Crystal record: AgCuIn2Se4 (I-42m)

This crystal was modelled from AgCuIn2Te4 (I-42m) by replacing Te by Se.

r2SCAN: meta-GGA DFT (our DFT code), gave the structure
HSE06: hybrid DFT (our DFT code), at the r2SCAN geometry

Computing times, on virtual CPUs of a shared AMD EPYC server
Method | k-points | One run
r2SCAN (our DFT code) | 6×6×6 | 87 s on 1 CPU
revTPSS (VASP) | 6×6×6 | not given
v2-sregTM (VASP) | 6×6×6 | not given
HSEsol (VASP) | 3×3×3 | not given
HSE06 (our DFT code) | 3×3×3 | 1.9 min on 1 CPU
One run is the wall time to compute the 8-atom cell from scratch, at fixed geometry with those k-points, plus any analysis of its bands, orbitals and charges, which differs between methods. Semilocal runs correct the energies, forces and stresses of HSE06 (our DFT code) for a coarse k-mesh, and a single run's time leaves them out.

For the thermal conductivity, force constants were fitted to randomly displaced supercells, with k-meshes of their own, for the phonons' Boltzmann equation with three-phonon, four-phonon and isotope scattering. The crystal is perfect, ordered and at its 0 K volume, and conduction and scattering by electrons are left out. With r2SCAN or PBEsol, half of about 90 measured crystals came within a fifth and nine in ten within a factor of 2, not counting the softest and most anharmonic, for which no value is given. Heat that tunnels between modes is added, by Wigner's formula. Where a gap was too narrow for Born charges, long-range dipole forces are left out, which in tests changed a value by up to about 10%. A random alloy can conduct several times less than an ordered one, and tens of times less if its masses differ widely. A learned potential lacks long-range dipole forces, and is typically 10 to 25% from DFT. The HSE06 k-mesh is coarse, which can put its gap about 0.1 eV off.

The crystal is tetragonal (I-42m). Its primitive cell in POSCAR format:
AgCuIn2Se4
1.0
-2.9739 2.9739 5.9273
2.9739 -2.9739 5.9273
2.9739 2.9739 -5.9273
Cu Ag In Se
1 1 2 4
Direct
0.5 0.5 0
0 0 0
0.25 0.75 0.5
0.75 0.25 0.5
0.1484 0.6157 0
0.3843 0.3843 0.5327
0.6157 0.1484 0
0.8516 0.8516 0.4673

At 0 K, r2SCAN finds no imaginary vibration at the zone centre.

Property | r2SCAN | HSE06
Band gap (eV) | 0.00 | 0.61
Formation energy (eV/atom) | −0.540 | n/a
Volume per atom (Å³) | 26.21 | n/a
Mean lattice thermal conductivity at 300 K (W/(m K)) | 2.33 | n/a

It has no band gap in r2SCAN. PBEsol in our DFT code disagrees on the formation energy, giving −0.384 eV/atom.

A sample of this composition has been made, with a cell that fits I-42d (Venkata Rao et al., 2002).